Relaxed structures: ZnGa2GeO6

In ZnGa2GeO6, every Ga atom was replaced by Al, Sc or In. Each began in the structure of ZnGa2GeO6, and the atoms and the lattice relaxed within its symmetry.

ZnGa2GeO6 (P-3m1), relaxed in rev-vdW-DF2 (VASP):
{"group": "P-3m1", "cell": {"a": 3.054, "c": 14.033}, "sites": [["Ga", "2d", "1/3", "2/3", 0.2911], ["Ge", "1a", 0, 0, 0], ["O", "2c", 0, 0, 0.2426], ["O", "2d", "1/3", "2/3", 0.0653], ["O", "2d", "1/3", "2/3", 0.4194], ["Zn", "1b", 0, 0, 0.5]]}

ZnGa2GeO6 (P-3m1), relaxed in BEEF-vdW (VASP):
{"group": "P-3m1", "cell": {"a": 3.079, "c": 14.721}, "sites": [["Ga", "2d", "1/3", "2/3", 0.299], ["Ge", "1a", 0, 0, 0], ["O", "2c", 0, 0, 0.2525], ["O", "2d", "1/3", "2/3", 0.0627], ["O", "2d", "1/3", "2/3", 0.4219], ["Zn", "1b", 0, 0, 0.5]]}

ZnGa2GeO6 (P-3m1), relaxed in r2SCAN+D3(BJ) (VASP):
{"group": "P-3m1", "cell": {"a": 3.022, "c": 13.889}, "sites": [["Ga", "2d", "1/3", "2/3", 0.2903], ["Ge", "1a", 0, 0, 0], ["O", "2c", 0, 0, 0.2412], ["O", "2d", "1/3", "2/3", 0.0647], ["O", "2d", "1/3", "2/3", 0.4186], ["Zn", "1b", 0, 0, 0.5]]}

ZnAl2GeO6 (P-3m1), relaxed in rev-vdW-DF2 (VASP):
{"group": "P-3m1", "cell": {"a": 2.996, "c": 13.85}, "sites": [["Al", "2d", "1/3", "2/3", 0.2918], ["Ge", "1a", 0, 0, 0], ["O", "2c", 0, 0, 0.2503], ["O", "2d", "1/3", "2/3", 0.0677], ["O", "2d", "1/3", "2/3", 0.4154], ["Zn", "1b", 0, 0, 0.5]]}

ZnSc2GeO6 (P-3m1), relaxed in rev-vdW-DF2 (VASP):
{"group": "P-3m1", "cell": {"a": 3.27, "c": 13.038}, "sites": [["Ge", "1a", 0, 0, 0], ["O", "2c", 0, 0, 0.2294], ["O", "2d", "1/3", "2/3", 0.0647], ["O", "2d", "1/3", "2/3", 0.418], ["Sc", "2d", "1/3", "2/3", 0.2707], ["Zn", "1b", 0, 0, 0.5]]}

ZnSc2GeO6 (P-3m1), relaxed in r2SCAN+D3(BJ) (VASP):
{"group": "P-3m1", "cell": {"a": 3.233, "c": 12.981}, "sites": [["Ge", "1a", 0, 0, 0], ["O", "2c", 0, 0, 0.2257], ["O", "2d", "1/3", "2/3", 0.0631], ["O", "2d", "1/3", "2/3", 0.4177], ["Sc", "2d", "1/3", "2/3", 0.2713], ["Zn", "1b", 0, 0, 0.5]]}

ZnIn2GeO6 (P-3m1), unstable to distortion according to a learned potential, relaxed in rev-vdW-DF2 (VASP) (doubtful):
{"group": "P-3m1", "cell": {"a": 3.231, "c": 14.119}, "sites": [["Ge", "1a", 0, 0, 0], ["In", "2d", "1/3", "2/3", 0.2819], ["O", "2c", 0, 0, 0.2203], ["O", "2d", "1/3", "2/3", 0.0605], ["O", "2d", "1/3", "2/3", 0.4251], ["Zn", "1b", 0, 0, 0.5]]}

ZnIn2GeO6 (P-3m1), unstable to distortion according to a learned potential, relaxed in BEEF-vdW (VASP):
{"group": "P-3m1", "cell": {"a": 3.255, "c": 14.946}, "sites": [["Ge", "1a", 0, 0, 0], ["In", "2d", "1/3", "2/3", 0.2916], ["O", "2c", 0, 0, 0.233], ["O", "2d", "1/3", "2/3", 0.0582], ["O", "2d", "1/3", "2/3", 0.4277], ["Zn", "1b", 0, 0, 0.5]]}

ZnIn2GeO6 (P-3m1), unstable to distortion according to a learned potential, relaxed in r2SCAN+D3(BJ) (VASP):
{"group": "P-3m1", "cell": {"a": 3.196, "c": 14.012}, "sites": [["Ge", "1a", 0, 0, 0], ["In", "2d", "1/3", "2/3", 0.2816], ["O", "2c", 0, 0, 0.2199], ["O", "2d", "1/3", "2/3", 0.0598], ["O", "2d", "1/3", "2/3", 0.4245], ["Zn", "1b", 0, 0, 0.5]]}

ZnAl2GeO6 (P-3m1), held on the lattice of ZnGa2GeO6, relaxed in rev-vdW-DF2 (VASP):
{"group": "P-3m1", "cell": {"a": 3.054, "c": 14.033}, "sites": [["Al", "2d", "1/3", "2/3", 0.2952], ["Ge", "1a", 0, 0, 0], ["O", "2c", 0, 0, 0.2561], ["O", "2d", "1/3", "2/3", 0.066], ["O", "2d", "1/3", "2/3", 0.4177], ["Zn", "1b", 0, 0, 0.5]]}

ZnAl2GeO6 (P-3m1), held on the lattice of ZnGa2GeO6, relaxed in r2SCAN+D3(BJ) (VASP):
{"group": "P-3m1", "cell": {"a": 3.022, "c": 13.888}, "sites": [["Al", "2d", "1/3", "2/3", 0.2948], ["Ge", "1a", 0, 0, 0], ["O", "2c", 0, 0, 0.255], ["O", "2d", "1/3", "2/3", 0.0653], ["O", "2d", "1/3", "2/3", 0.4172], ["Zn", "1b", 0, 0, 0.5]]}
